Relaxed structures: Ga2PAs

One point defect at a time was put into Ga2PAs: P vacancy (site 1 of 2); As vacancy (site 1 of 2); As vacancy (site 2 of 2). The perfect cell has 32 atoms. Its lattice was held, and the atoms relaxed.

Ga2PAs (Cm), relaxed in r2SCAN:
{"group": "Cm", "cell": {"a": 13.028, "b": 3.93, "c": 6.807, "beta": 100.03}, "sites": [["As", "2a", 0.0619, 0.5, 0.1852], ["As", "2a", 0.3136, 0, 0.4405], ["Ga", "2a", 0.0039, 0.5, 0.5082], ["Ga", "2a", 0.2475, 0, 0.7565], ["Ga", "2a", 0.2525, 0.5, 0.2431], ["Ga", "2a", 0.4961, 0.5, 0.9921], ["P", "2a", 0.063, 0, 0.6902], ["P", "2a", 0.3114, 0.5, 0.9342]]}

A neutral P vacancy (site 1 of 2) in Ga2PAs (Cm), 32-atom cell, relaxed in r2SCAN:
31
Lattice="-6.5142 -5.8947 0.0004 -5.3294 1.9649 -6.7028 7.699 -1.9649 -6.7036" pbc="T T T"
Ga -1.1 -4.026 -12.071
P 1.149 0.001 -11.268
Ga -4.783 -3.905 -10.077
Ga 1.777 -1.997 -10.117
As -2.339 -3.961 -9.826
As 4.212 -1.925 -9.841
As -2.367 0.123 -9.483
Ga -1.835 -5.885 -8.408
Ga -1.804 -2.004 -8.419
As 0.607 -5.836 -7.978
As 0.617 -1.96 -7.962
As -5.961 -3.932 -7.899
Ga -8.469 -3.938 -7.613
Ga -5.237 -5.885 -6.652
Ga 7.301 -1.956 -6.725
Ga 1.241 -3.895 -6.623
Ga -5.225 -2.009 -6.617
P -2.908 -5.893 -6.282
P 3.58 -3.861 -6.282
P -2.895 -2.035 -6.297
Ga -2.25 0.074 -5.37
Ga -2.331 -3.964 -4.989
Ga 4.124 -1.921 -4.981
P 0.007 -3.913 -4.599
P -6.501 -1.988 -4.636
P 0.027 0 -4.648
Ga -5.89 -3.947 -3.425
Ga 0.599 -1.941 -3.396
As -3.535 -4.058 -2.793
Ga -3.043 -1.928 -1.71
As -0.591 -2.018 -1.251

A neutral P vacancy (site 1 of 2) in Ga2PAs (Cm), 32-atom cell, relaxed in PBE:
31
Lattice="-6.5909 -5.9648 0.0006 -5.3919 1.9883 -6.7824 7.7899 -1.9883 -6.7837" pbc="T T T"
Ga -1.114 -4.08 -12.209
P 1.161 0.001 -11.406
Ga -4.837 -3.952 -10.205
Ga 1.795 -2.019 -10.241
As 4.259 -1.948 -9.952
As -2.367 -4.004 -9.938
As -2.39 0.131 -9.6
Ga -1.862 -5.954 -8.501
Ga -1.831 -2.022 -8.514
As 0.612 -5.901 -8.077
As 0.622 -1.981 -8.056
As -6.031 -3.977 -7.999
Ga -8.573 -3.99 -7.704
Ga 7.396 -1.98 -6.806
Ga -5.297 -5.951 -6.731
Ga 1.259 -3.94 -6.701
Ga -5.286 -2.035 -6.693
P -2.943 -5.962 -6.355
P 3.622 -3.912 -6.353
P -2.931 -2.056 -6.37
Ga -2.274 0.07 -5.421
Ga -2.355 -4.01 -5.053
Ga 4.176 -1.946 -5.049
P 0.008 -3.958 -4.657
P -6.576 -2.012 -4.692
P 0.032 0.002 -4.704
Ga -5.955 -3.992 -3.47
Ga 0.607 -1.965 -3.441
As -3.571 -4.115 -2.827
Ga -3.085 -1.956 -1.724
As -0.601 -2.047 -1.269

A neutral As vacancy (site 1 of 2) in Ga2PAs (Cm), 32-atom cell, relaxed in r2SCAN:
31
Lattice="-6.5142 -5.8947 0.0004 -5.3294 1.9649 -6.7028 7.699 -1.9649 -6.7036" pbc="T T T"
Ga -1.203 -3.932 -11.744
P 1.192 -0.006 -11.325
Ga -4.758 -3.921 -10.109
Ga 1.79 -1.969 -10.1
As -2.366 -3.926 -9.605
As 4.178 -2.193 -9.608
As -2.33 0.217 -9.617
Ga -8.354 -3.447 -8.371
Ga -1.834 -5.984 -8.335
Ga -1.801 -1.869 -8.334
As -5.934 -3.887 -7.967
As 0.614 -1.952 -7.951
As 0.615 -5.901 -7.921
Ga -5.274 -5.864 -6.683
Ga -5.216 -1.963 -6.679
Ga 1.242 -3.908 -6.632
Ga -5.299 1.919 -6.65
P 3.585 -3.963 -6.294
P -9.469 -3.915 -6.271
P -2.935 -5.869 -6.242
P -2.905 -1.966 -6.244
Ga 4.181 -1.968 -5.076
Ga -2.35 0.007 -5.063
Ga -2.36 -3.909 -4.958
P -6.51 -1.938 -4.665
P 0.005 -3.916 -4.609
P 0.019 -0.016 -4.646
Ga -6.244 -3.916 -3.475
Ga 0.614 -1.966 -3.378
Ga -3.027 -2.524 -1.725
As -0.618 -2.009 -1.269

A neutral As vacancy (site 1 of 2) in Ga2PAs (Cm), 32-atom cell, relaxed in PBE:
31
Lattice="-6.5909 -5.9648 0.0006 -5.3919 1.9883 -6.7824 7.7899 -1.9883 -6.7837" pbc="T T T"
Ga -1.211 -3.98 -11.891
P 1.206 -0.006 -11.461
Ga -4.815 -3.969 -10.23
Ga 1.811 -1.991 -10.224
As -2.392 -3.972 -9.723
As 4.228 -2.212 -9.721
As -2.354 0.21 -9.733
Ga -8.46 -3.497 -8.485
Ga -1.861 -6.049 -8.429
Ga -1.825 -1.897 -8.425
As -6.006 -3.936 -8.061
As 0.618 -5.97 -8.008
As 0.622 -1.976 -8.042
Ga -5.335 -5.934 -6.754
Ga -5.278 -1.986 -6.758
Ga 1.265 -3.953 -6.707
Ga -5.355 1.943 -6.723
P -9.576 -3.96 -6.352
P 3.634 -4.011 -6.374
P -2.971 -5.94 -6.308
P -2.942 -1.988 -6.312
Ga 4.234 -1.996 -5.14
Ga -2.378 0.013 -5.124
Ga -2.38 -3.956 -5.018
P 0.011 -3.963 -4.663
P -6.587 -1.96 -4.722
P 0.017 -0.018 -4.7
Ga -6.318 -3.962 -3.514
Ga 0.621 -1.99 -3.417
Ga -3.075 -2.548 -1.76
As -0.63 -2.029 -1.282

A neutral As vacancy (site 2 of 2) in Ga2PAs (Cm), 32-atom cell, relaxed in r2SCAN:
31
Lattice="-6.5142 -5.8947 0.0004 -5.3294 1.9649 -6.7028 7.699 -1.9649 -6.7036" pbc="T T T"
Ga -1.061 -3.929 -11.804
P 1.179 0.02 -11.344
Ga -4.846 -3.93 -10.084
Ga 1.712 -1.957 -10.107
As -2.377 -3.884 -9.703
As 4.157 -2.003 -9.68
As -2.367 -0.006 -9.651
Ga -2.138 -5.882 -8.43
Ga -8.308 -3.919 -8.336
Ga -1.758 -1.967 -8.319
As -5.902 -3.927 -7.896
As 0.644 -2.19 -7.9
Ga 1.225 -7.383 -6.683
Ga 1.219 -4.47 -6.729
Ga -5.271 -1.871 -6.651
Ga 1.205 -0.087 -6.647
P 3.553 -3.978 -6.286
P -9.464 -3.885 -6.28
P -2.933 -1.949 -6.268
P -2.938 -5.905 -6.247
Ga -2.327 -3.912 -5.059
Ga 4.176 -2.01 -5.074
Ga -2.31 0.032 -5.105
P 0.004 -3.964 -4.658
P -6.466 -1.969 -4.606
P 0.011 0.024 -4.602
Ga 0.546 -1.971 -3.415
Ga -6.025 -3.91 -3.25
As -3.566 -3.916 -2.933
Ga -2.929 -1.974 -1.599
As -0.53 -1.749 -1.206

A neutral As vacancy (site 2 of 2) in Ga2PAs (Cm), 32-atom cell, relaxed in PBE:
31
Lattice="-6.5909 -5.9648 0.0006 -5.3919 1.9883 -6.7824 7.7899 -1.9883 -6.7837" pbc="T T T"
Ga -1.071 -3.976 -11.949
P 1.196 0.023 -11.488
Ga -4.905 -3.977 -10.212
Ga 1.725 -1.975 -10.23
As -2.407 -3.925 -9.822
As 4.202 -2.032 -9.795
As -2.395 -0.006 -9.767
Ga -2.175 -5.951 -8.527
Ga -8.406 -3.966 -8.43
Ga -1.781 -1.988 -8.413
As -5.97 -3.974 -7.992
As 0.651 -2.211 -7.991
Ga 1.243 -7.482 -6.773
Ga 1.234 -4.518 -6.825
Ga -5.33 -1.898 -6.723
Ga 1.219 -0.083 -6.718
P 3.595 -4.024 -6.358
P -9.572 -3.934 -6.352
P -2.977 -5.975 -6.316
P -2.966 -1.971 -6.338
Ga -2.333 0.032 -5.164
Ga -2.347 -3.958 -5.122
Ga 4.231 -2.032 -5.136
P 0.009 -4.013 -4.724
P -6.544 -1.991 -4.657
P 0.01 0.026 -4.651
Ga 0.55 -1.998 -3.462
Ga -6.096 -3.953 -3.279
As -3.604 -3.962 -2.967
Ga -2.961 -2 -1.609
As -0.531 -1.778 -1.22
